Relaxed structures: MgHgS2

Films of MgHgS2 with (110) faces were cut to different thicknesses. Each has the bulk's composition, and bare surfaces. Indices refer to the conventional cell of the ordered crystal (P4/mmm). On the cubic axes of the simpler crystal in which Mg and Hg aren't told apart, (110) is of the type {100}. The in-plane lattice was held at the bulk's, and all atoms relaxed.

The (110) surface of MgHgS2 (P4/mmm), 8.1 Å film, relaxed in PBE:
12
Lattice="5.4409 0 0 0 5.4254 0 0 0 18.4254" pbc="T T F"
S 0 0 6.354
Hg 0 2.713 6.447
S 2.72 2.713 6.569
Mg 2.72 0 6.707
Hg 0 0 9.213
S 2.72 0 9.213
S 0 2.713 9.213
Mg 2.72 2.713 9.213
Mg 2.72 0 11.719
S 2.72 2.713 11.857
Hg 0 2.713 11.979
S 0 0 12.071

The (110) surface of MgHgS2 (P4/mmm), 10.9 Å film, relaxed in PBE:
16
Lattice="5.4409 0 0 0 5.4254 0 0 0 21.1381" pbc="T T F"
S 0 0 6.305
Hg 0 2.713 6.458
S 2.72 2.713 6.581
Mg 2.72 0 6.76
Hg 0 0 9.095
Mg 2.72 2.713 9.183
S 2.72 0 9.271
S 0 2.713 9.262
S 0 0 11.876
S 2.72 2.713 11.867
Mg 2.72 0 11.955
Hg 0 2.713 12.043
Mg 2.72 2.713 14.378
S 2.72 0 14.557
Hg 0 0 14.68
S 0 2.713 14.833

The (110) surface of MgHgS2 (P4/mmm), 13.6 Å film, relaxed in PBE:
20
Lattice="5.4409 0 0 0 5.4254 0 0 0 23.8507" pbc="T T F"
S 0 0 6.301
Hg 0 2.713 6.417
S 2.72 2.713 6.602
Mg 2.72 0 6.767
Hg 0 0 9.098
S 0 2.713 9.217
Mg 2.72 2.713 9.225
S 2.72 0 9.283
S 0 0 11.925
Mg 2.72 0 11.925
Hg 0 2.713 11.925
S 2.72 2.713 11.925
S 2.72 0 14.567
S 0 2.713 14.633
Mg 2.72 2.713 14.625
Hg 0 0 14.753
Mg 2.72 0 17.084
S 2.72 2.713 17.249
Hg 0 2.713 17.434
S 0 0 17.55

The (110) surface of MgHgS2 (P4/mmm), 16.3 Å film, relaxed in PBE:
24
Lattice="5.4409 0 0 0 5.4254 0 0 0 26.5634" pbc="T T F"
S 0 0 6.324
Hg 0 2.713 6.429
S 2.72 2.713 6.614
Mg 2.72 0 6.789
Hg 0 0 9.079
S 0 2.713 9.242
Mg 2.72 2.713 9.232
S 2.72 0 9.307
S 0 0 11.893
Hg 0 2.713 11.935
S 2.72 2.713 11.941
Mg 2.72 0 11.976
Hg 0 0 14.628
S 2.72 0 14.623
Mg 2.72 2.713 14.588
S 0 2.713 14.67
S 0 0 17.322
Mg 2.72 0 17.332
S 2.72 2.713 17.257
Hg 0 2.713 17.485
Mg 2.72 2.713 19.775
S 2.72 0 19.949
Hg 0 0 20.135
S 0 2.713 20.239
